Computed properties of In2TeSSe (Cc)

This crystal was built from Ga2S2Se (I41md) by replacing 50% of the S by Te in an ordered pattern, then replacing Ga by In.

The geometry is from r2SCAN (our DFT code, 500 eV cutoff) under symmetry constraints. Single-point runs followed with the hybrid HSE06 (VASP). Values from PBEsol (our DFT code) follow a separate relaxation.

Computing times, on virtual CPUs of a shared AMD EPYC server
Method | k-points | One run
r2SCAN (our DFT code) | 5×5×5 | 3 min on 1 CPU
PBEsol (our DFT code) | 5×5×5 | 1.7 min on 1 CPU
LAK (VASP) | 5×5×5 | not given
TASK (GPAW) | 5×5×5 | not given
SCAN0 (VASP) | 3×3×3 | not given
HSE06 (VASP) | 3×3×3 | not given
One run is the wall time to compute the 10-atom cell from scratch, at fixed geometry with those k-points, plus any analysis of its bands, orbitals and charges, which differs between methods.

Spin-orbit coupling is left out of the properties listed below, though the crystal holds Te. The formation energy's elemental references include the S8 molecule.

The crystal is monoclinic (Cc). Its primitive cell in POSCAR format:
In2TeSSe
1.0
-4.1277 4.1277 6.3852
3.693 -3.693 5.8096
3.9386 3.5039 -6.0974
Te S In Se
2 2 4 2
Direct
0.4399 0.2043 0.1882
0.0017 0.2661 0.3118
0.9305 0.2115 0.7368
0.9437 0.7247 0.7632
0.2359 0.9959 0.2356
0.7502 0.0103 0.2644
0.766 0.0067 0.7748
0.7412 0.4819 0.7252
0.6515 0.6053 0.0125
0.3891 0.8429 0.4875

Method | Band gap (eV) | Formation energy (eV/atom) | Volume per atom (Å³) | Mean static permittivity
r2SCAN | 1.88 | −0.605 | 35.40 | 8.4
HSE06 | 2.31 | n/a | n/a | n/a
PBEsol | 1.38 | −0.405 | 34.26 | 9.3

In r2SCAN the gap is direct; the valence edge is mainly Te p, Se p and S p. Local-orbital PBEsol+D3(BJ) in the program SIESTA disagrees on the volume per atom, giving 30.63 Å³. SCAN0 typically makes a semiconductor's gap 0.7 eV too wide. The hybrid SCAN0 in the program VASP disagrees on the band gap, giving 3.11 eV.

At 0 K, r2SCAN finds no imaginary vibration at the zone centre.